Relaxed structures: Fe3TeO6

A uniaxial stress strained Fe3TeO6 along [0001]. Positive strain is tensile. The atoms and the rest of the lattice relaxed, so that the only stress is the imposed one.

Fe3TeO6 (R3), -0.75% uniaxial strain along [0001], spin-polarized, relaxed in PBE (VASP):
{"group": "R3", "cell": {"a": 5.309, "c": 13.926}, "sites": [["Fe", "3a", 0, 0, 0.0105], ["Fe", "3a", 0, 0, 0.2201], ["Fe", "3a", 0, 0, 0.5028], ["O", "9b", 0.0106, 0.3075, 0.615], ["O", "9b", 0.0279, 0.6358, 0.779], ["Te", "3a", 0, 0, 0.7162]]}

Fe3TeO6 (R3), +0.75% uniaxial strain along [0001], spin-polarized, relaxed in PBE (VASP):
{"group": "R3", "cell": {"a": 5.279, "c": 14.137}, "sites": [["Fe", "3a", 0, 0, 0.4951], ["Fe", "3a", 0, 0, 0.781], ["Fe", "3a", 0, 0, 0.9901], ["O", "9b", 0.0329, 0.3565, 0.052], ["O", "9b", 0.0554, 0.6945, 0.5541], ["Te", "3a", 0, 0, 0.2841]]}

Fe3TeO6 (R3), +1.5% uniaxial strain along [0001], spin-polarized, relaxed in PBE (VASP):
{"group": "R3", "cell": {"a": 5.263, "c": 14.242}, "sites": [["Fe", "3a", 0, 0, 0.4938], ["Fe", "3a", 0, 0, 0.7814], ["Fe", "3a", 0, 0, 0.9906], ["O", "9b", 0.0308, 0.3548, 0.0522], ["O", "9b", 0.0531, 0.6923, 0.554], ["Te", "3a", 0, 0, 0.284]]}

Fe3TeO6 (R3), +1.5% uniaxial strain along [0001], other dimensions held, spin-polarized, relaxed in PBE (VASP):
{"group": "R3", "cell": {"a": 5.294, "c": 14.242}, "sites": [["Fe", "3a", 0, 0, 0.011], ["Fe", "3a", 0, 0, 0.2185], ["Fe", "3a", 0, 0, 0.5041], ["O", "9b", 0.0099, 0.3095, 0.6151], ["O", "9b", 0.0273, 0.6379, 0.7794], ["Te", "3a", 0, 0, 0.7145]]}
